Relaxed structures: MgCr5Se8

In MgCr5Se8, one Se atom in 16 (next to 4 Cr) was replaced by S or Cl. All runs used one cell of 28 atoms, in which the atoms and the lattice relaxed.

MgCr5Se8 (I-4m2), spin-polarized, relaxed in PBEsol (VASP):
{"group": "I-4m2", "cell": {"a": 7.446, "c": 10.517}, "sites": [["Cr", "2d", 0, 0.5, 0.75], ["Cr", "8i", 0, 0.2499, 0.375], ["Mg", "2a", 0, 0, 0], ["Se", "8i", 0, 0.2306, 0.6156], ["Se", "8i", 0, 0.2764, 0.1379]]}

S substituting for Se (next to 4 Cr) in MgCr5Se8 (I-4m2), 1 in 16, spin-polarized, relaxed in PBEsol (VASP):
28
Lattice="-5.2403 -5.2403 0 -5.2537 5.2537 -0.0115 -0.0115 0.0115 -10.4856" pbc="T T T"
Se -6.482 -1.204 -9.261
Se -4.036 1.242 -9.261
Cr -3.955 -1.285 -9.174
Cr -6.574 1.333 -9.17
Se -3.818 -3.777 -9.043
Se -1.463 -1.423 -9.043
Cr -2.536 2.536 -7.767
Se -3.82 -1.42 -6.685
Se -6.751 1.51 -6.693
Cr -3.998 -3.922 -6.554
Cr -1.318 -1.243 -6.554
Se -4.035 4.035 -6.479
S -1.173 1.173 -6.42
Mg -5.288 0.048 -5.275
Se -9.284 1.224 -4.045
Cr -1.313 1.313 -4.002
Cr -3.94 3.94 -3.951
Se -6.464 4.044 -4.045
Se -6.692 -1.436 -3.815
Se -3.804 1.452 -3.815
Cr -7.872 2.632 -2.627
Se -1.447 1.447 -1.495
Se -3.803 3.803 -1.461
Cr -6.557 -1.309 -1.315
Cr -3.931 1.316 -1.315
Se -4.034 -1.206 -1.212
Se -6.457 1.217 -1.209
Mg -0.009 0.009 -0.019

S substituting for Se (next to 4 Cr) in MgCr5Se8 (I-4m2), 1 in 16, spin-polarized, relaxed in r2SCAN (VASP):
28
Lattice="-5.3802 -5.3802 0 -5.405 5.405 -0.0045 -0.0051 0.0051 -10.2872" pbc="T T T"
Cr -4.052 -1.328 -9.003
Se -6.604 -1.197 -9
Se -4.183 1.224 -9
Cr -6.752 1.372 -8.992
Se -3.895 -3.869 -8.94
Se -1.511 -1.485 -8.94
Cr -2.624 2.624 -7.571
Se -3.902 -1.478 -6.495
Se -6.942 1.562 -6.495
Cr -4.084 -4.026 -6.433
Cr -1.354 -1.296 -6.433
S -1.155 1.155 -6.382
Se -4.206 4.206 -6.437
Mg -5.421 0.041 -5.175
Se -9.592 1.221 -3.88
Cr -1.353 1.353 -3.917
Cr -4.05 4.05 -3.872
Se -6.601 4.212 -3.88
Se -6.894 -1.486 -3.812
Se -3.894 1.514 -3.812
Cr -8.096 2.715 -2.561
Se -1.504 1.504 -1.395
Se -3.896 3.896 -1.363
Cr -6.742 -1.343 -1.29
Se -4.197 -1.183 -1.277
Se -6.587 1.207 -1.269
Cr -4.037 1.362 -1.29
Mg -0.005 0.005 -0.021

Cl substituting for Se (next to 4 Cr) in MgCr5Se8 (I-4m2), 1 in 16, spin-polarized, relaxed in PBEsol (VASP):
28
Lattice="-5.2634 -5.2634 0 -5.2645 5.2645 -0.0003 -0.0003 0.0003 -10.5465" pbc="T T T"
Se -6.469 -1.208 -9.339
Se -4.055 1.206 -9.339
Cr -3.953 -1.31 -9.242
Cr -6.58 1.316 -9.245
Se -3.825 -3.81 -9.084
Se -1.453 -1.439 -9.084
Cr -2.637 2.637 -7.922
Se -3.821 -1.443 -6.732
Se -6.731 1.467 -6.734
Cr -9.192 1.31 -6.584
Cr -6.574 3.928 -6.584
Cl -1.211 1.211 -6.485
Se -4.053 4.053 -6.477
Mg -5.265 0.002 -5.259
Se -4.049 -4.048 -4.062
Se -1.216 -1.215 -4.062
Cr -3.954 3.954 -3.955
Cr -1.307 1.307 -3.918
Se -6.718 -1.46 -3.826
Se -3.803 1.455 -3.826
Cr -2.634 -2.63 -2.632
Se -1.453 1.453 -1.465
Se -3.81 3.81 -1.462
Cr -6.578 -1.309 -1.317
Cr -3.954 1.315 -1.317
Se -4.049 -1.215 -1.211
Se -6.481 1.218 -1.216
Mg -5.253 5.253 -0.004

Cl substituting for Se (next to 4 Cr) in MgCr5Se8 (I-4m2), 1 in 16, spin-polarized, relaxed in r2SCAN (VASP):
28
Lattice="-5.3322 -5.3322 0 -5.3283 5.3283 0.0013 0.0013 -0.0013 -10.6833" pbc="T T T"
Se -6.549 -1.222 -9.465
Se -4.11 1.217 -9.465
Cr -4.002 -1.33 -9.355
Cr -6.665 1.332 -9.364
Se -3.886 -3.872 -9.209
Se -1.46 -1.446 -9.209
Cr -2.686 2.686 -8.045
Se -3.878 -1.454 -6.804
Se -6.799 1.467 -6.804
Cr -9.299 1.325 -6.669
Cr -6.657 3.967 -6.669
Cl -1.223 1.223 -6.57
Se -4.106 4.106 -6.56
Mg -5.326 -0.007 -5.317
Se -9.431 1.221 -4.118
Se -6.554 4.099 -4.118
Cr -1.321 1.321 -3.96
Cr -3.997 3.997 -4.006
Se -6.789 -1.476 -3.886
Se -3.857 1.457 -3.886
Cr -2.67 -2.662 -2.667
Se -1.456 1.456 -1.471
Se -3.866 3.866 -1.471
Cr -6.662 -1.33 -1.335
Cr -4.003 1.33 -1.335
Se -4.103 -1.229 -1.218
Se -6.561 1.228 -1.227
Mg -5.313 5.313 0
